Relaxed structures: Li

In pure Li, one Li atom in 48 was replaced by Mg, Cd or W. All runs used one cell of 48 atoms, in which the atoms and the lattice relaxed.

Li (P63/mmc), relaxed in PBEsol (GPAW):
{"group": "P6_3/mmc", "cell": {"a": 3.073, "c": 4.991}, "sites": [["Li", "2c", "1/3", "2/3", 0.25]]}

Li (P63/mmc), relaxed in TPSS (VASP):
{"group": "P6_3/mmc", "cell": {"a": 3.084, "c": 5.005}, "sites": [["Li", "2d", "1/3", "2/3", 0.75]]}

Mg substituting for Li in Li (P63/mmc), 1 in 48, relaxed in PBEsol (GPAW):
{"group": "P-62m", "cell": {"a": 10.644, "c": 9.977}, "sites": [["Li", "1b", 0, 0, 0.5], ["Li", "2c", "1/3", "2/3", 0], ["Li", "2d", "1/3", "2/3", 0.5], ["Li", "3f", 0, 0.4996, 0], ["Li", "3g", 0, 0.501, 0.5], ["Li", "6i", 0, 0.1667, 0.2495], ["Li", "6i", 0, 0.6678, 0.2497], ["Li", "6j", 0.1662, 0.3326, 0], ["Li", "6k", 0.1661, 0.3333, 0.5], ["Li", "12l", 0.1662, 0.5003, 0.2503], ["Mg", "1a", 0, 0, 0]]}

Mg substituting for Li in Li (P63/mmc), 1 in 48, relaxed in LDA (VASP):
{"group": "P-62m", "cell": {"a": 10.445, "c": 9.765}, "sites": [["Li", "1b", 0, 0, 0.5], ["Li", "2c", "1/3", "2/3", 0], ["Li", "2d", "1/3", "2/3", 0.5], ["Li", "3f", 0, 0.4994, 0], ["Li", "3g", 0, 0.501, 0.5], ["Li", "6i", 0, 0.1665, 0.2499], ["Li", "6i", 0, 0.6672, 0.2496], ["Li", "6j", 0.1661, 0.3327, 0], ["Li", "6k", 0.1664, 0.3332, 0.5], ["Li", "12l", 0.1666, 0.5001, 0.2505], ["Mg", "1a", 0, 0, 0]]}

Mg substituting for Li in Li (P63/mmc), 1 in 48, relaxed in BLYP (SIESTA):
{"group": "P-62m", "cell": {"a": 10.502, "c": 9.858}, "sites": [["Li", "1a", 0, 0, 0], ["Li", "2c", "1/3", "2/3", 0], ["Li", "2d", "1/3", "2/3", 0.5], ["Li", "3f", 0, 0.4995, 0], ["Li", "3g", 0, 0.5005, 0.5], ["Li", "6i", 0, 0.3334, 0.2499], ["Li", "6i", 0, 0.8327, 0.2494], ["Li", "6j", 0.1665, 0.8332, 0], ["Li", "6k", 0.1667, 0.8327, 0.5], ["Li", "12l", 0.1666, 0.6662, 0.2495], ["Mg", "1b", 0, 0, 0.5]]}

Cd substituting for Li in Li (P63/mmc), 1 in 48, relaxed in PBEsol (GPAW):
{"group": "P-62m", "cell": {"a": 10.598, "c": 9.935}, "sites": [["Cd", "1b", 0, 0, 0.5], ["Li", "1a", 0, 0, 0], ["Li", "2c", "1/3", "2/3", 0], ["Li", "2d", "1/3", "2/3", 0.5], ["Li", "3f", 0, 0.4977, 0], ["Li", "3g", 0, 0.5012, 0.5], ["Li", "6i", 0, 0.334, 0.2483], ["Li", "6i", 0, 0.8378, 0.2571], ["Li", "6j", 0.1632, 0.832, 0], ["Li", "6k", 0.1611, 0.3245, 0.5], ["Li", "12l", 0.1661, 0.668, 0.2497]]}

Cd substituting for Li in Li (P63/mmc), 1 in 48, relaxed in LDA (VASP):
{"group": "P-62m", "cell": {"a": 10.393, "c": 9.719}, "sites": [["Cd", "1b", 0, 0, 0.5], ["Li", "1a", 0, 0, 0], ["Li", "2c", "1/3", "2/3", 0], ["Li", "2d", "1/3", "2/3", 0.5], ["Li", "3f", 0, 0.4988, 0], ["Li", "3g", 0, 0.5005, 0.5], ["Li", "6i", 0, 0.3341, 0.2487], ["Li", "6i", 0, 0.8381, 0.2569], ["Li", "6j", 0.1645, 0.8332, 0], ["Li", "6k", 0.161, 0.3239, 0.5], ["Li", "12l", 0.1665, 0.668, 0.2505]]}

Cd substituting for Li in Li (P63/mmc), 1 in 48, relaxed in BLYP (SIESTA):
{"group": "P-62m", "cell": {"a": 10.472, "c": 9.821}, "sites": [["Cd", "1b", 0, 0, 0.5], ["Li", "1a", 0, 0, 0], ["Li", "2c", "1/3", "2/3", 0], ["Li", "2d", "1/3", "2/3", 0.5], ["Li", "3f", 0, 0.4986, 0], ["Li", "3g", 0, 0.5012, 0.5], ["Li", "6i", 0, 0.3354, 0.2474], ["Li", "6i", 0, 0.8361, 0.2551], ["Li", "6j", 0.1641, 0.8323, 0], ["Li", "6k", 0.1627, 0.3275, 0.5], ["Li", "12l", 0.1662, 0.6672, 0.2497]]}

W substituting for Li in Li (P63/mmc), 1 in 48, relaxed in PBEsol (GPAW):
{"group": "P-62m", "cell": {"a": 10.521, "c": 9.857}, "sites": [["Li", "1a", 0, 0, 0], ["Li", "2c", "1/3", "2/3", 0], ["Li", "2d", "1/3", "2/3", 0.5], ["Li", "3f", 0, 0.4945, 0], ["Li", "3g", 0, 0.4993, 0.5], ["Li", "6i", 0, 0.3287, 0.2524], ["Li", "6i", 0, 0.8444, 0.2639], ["Li", "6j", 0.1624, 0.831, 0], ["Li", "6k", 0.1566, 0.3154, 0.5], ["Li", "12l", 0.1661, 0.669, 0.2512], ["W", "1b", 0, 0, 0.5]]}

W substituting for Li in Li (P63/mmc), 1 in 48, relaxed in LDA (VASP):
{"group": "P-62m", "cell": {"a": 10.312, "c": 9.664}, "sites": [["Li", "1b", 0, 0, 0.5], ["Li", "2c", "1/3", "2/3", 0], ["Li", "2d", "1/3", "2/3", 0.5], ["Li", "3f", 0, 0.5001, 0], ["Li", "3g", 0, 0.5057, 0.5], ["Li", "6i", 0, 0.1553, 0.2354], ["Li", "6i", 0, 0.6713, 0.2481], ["Li", "6j", 0.156, 0.8406, 0], ["Li", "6k", 0.1619, 0.3312, 0.5], ["Li", "12l", 0.1661, 0.4969, 0.2488], ["W", "1a", 0, 0, 0]]}

W substituting for Li in Li (P63/mmc), 1 in 48, relaxed in TPSS (VASP):
{"group": "P-62m", "cell": {"a": 10.553, "c": 9.891}, "sites": [["Li", "1a", 0, 0, 0], ["Li", "2c", "1/3", "2/3", 0], ["Li", "2d", "1/3", "2/3", 0.5], ["Li", "3f", 0, 0.4943, 0], ["Li", "3g", 0, 0.4995, 0.5], ["Li", "6i", 0, 0.3285, 0.2526], ["Li", "6i", 0, 0.8444, 0.2638], ["Li", "6j", 0.1623, 0.831, 0], ["Li", "6k", 0.1567, 0.3155, 0.5], ["Li", "12l", 0.166, 0.669, 0.2511], ["W", "1b", 0, 0, 0.5]]}

W substituting for Li in Li (P63/mmc), 1 in 48, relaxed in BLYP (SIESTA):
{"group": "P-62m", "cell": {"a": 10.406, "c": 9.761}, "sites": [["Li", "1a", 0, 0, 0], ["Li", "2c", "1/3", "2/3", 0], ["Li", "2d", "1/3", "2/3", 0.5], ["Li", "3f", 0, 0.4954, 0], ["Li", "3g", 0, 0.4993, 0.5], ["Li", "6i", 0, 0.3303, 0.2513], ["Li", "6i", 0, 0.8427, 0.2617], ["Li", "6j", 0.1631, 0.8309, 0], ["Li", "6k", 0.1578, 0.3187, 0.5], ["Li", "12l", 0.1663, 0.6675, 0.2508], ["W", "1b", 0, 0, 0.5]]}
